Relaxed structures: MoVC2

In MoVC2, every V atom was replaced by Cr or Ta. Each began in the structure of MoVC2, and the atoms and the lattice relaxed within its symmetry.

MoVC2 (P-3m1), relaxed in PBEsol (GPAW):
{"group": "P-3m1", "cell": {"a": 2.869, "c": 5.458}, "sites": [["C", "2d", "1/3", "2/3", 0.7395], ["Mo", "1a", 0, 0, 0], ["V", "1b", 0, 0, 0.5]]}

MoVC2 (P-3m1), relaxed in PBE (VASP):
{"group": "P-3m1", "cell": {"a": 2.898, "c": 5.477}, "sites": [["C", "2d", "1/3", "2/3", 0.7394], ["Mo", "1a", 0, 0, 0], ["V", "1b", 0, 0, 0.5]]}

MoVC2 (P-3m1), relaxed in LAK (VASP):
{"group": "P-3m1", "cell": {"a": 2.939, "c": 5.432}, "sites": [["C", "2d", "1/3", "2/3", 0.7378], ["Mo", "1a", 0, 0, 0], ["V", "1b", 0, 0, 0.5]]}

MoCrC2 (P-3m1), relaxed in PBE (VASP):
{"group": "P-3m1", "cell": {"a": 2.834, "c": 5.46}, "sites": [["C", "2d", "1/3", "2/3", 0.7328], ["Cr", "1b", 0, 0, 0.5], ["Mo", "1a", 0, 0, 0]]}

MoCrC2 (P-3m1), relaxed in LAK (VASP):
{"group": "P-3m1", "cell": {"a": 2.856, "c": 5.469}, "sites": [["C", "2d", "1/3", "2/3", 0.7318], ["Cr", "1b", 0, 0, 0.5], ["Mo", "1a", 0, 0, 0]]}

MoTaC2 (P-3m1), relaxed in PBEsol (GPAW):
{"group": "P-3m1", "cell": {"a": 2.975, "c": 5.677}, "sites": [["C", "2d", "1/3", "2/3", 0.7568], ["Mo", "1a", 0, 0, 0], ["Ta", "1b", 0, 0, 0.5]]}

MoTaC2 (P-3m1), relaxed in LAK (VASP):
{"group": "P-3m1", "cell": {"a": 3.049, "c": 5.647}, "sites": [["C", "2d", "1/3", "2/3", 0.7537], ["Mo", "1a", 0, 0, 0], ["Ta", "1b", 0, 0, 0.5]]}

MoCrC2 (P-3m1), held on the lattice of MoVC2, relaxed in PBEsol (GPAW):
{"group": "P-3m1", "cell": {"a": 2.869, "c": 5.458}, "sites": [["C", "2d", "1/3", "2/3", 0.7333], ["Cr", "1b", 0, 0, 0.5], ["Mo", "1a", 0, 0, 0]]}

MoCrC2 (P-3m1), held on the lattice of MoVC2, relaxed in PBE (VASP):
{"group": "P-3m1", "cell": {"a": 2.898, "c": 5.477}, "sites": [["C", "2d", "1/3", "2/3", 0.734], ["Cr", "1b", 0, 0, 0.5], ["Mo", "1a", 0, 0, 0]]}

MoCrC2 (P-3m1), held on the lattice of MoVC2, relaxed in LAK (VASP):
{"group": "P-3m1", "cell": {"a": 2.939, "c": 5.432}, "sites": [["C", "2d", "1/3", "2/3", 0.7333], ["Cr", "1b", 0, 0, 0.5], ["Mo", "1a", 0, 0, 0]]}
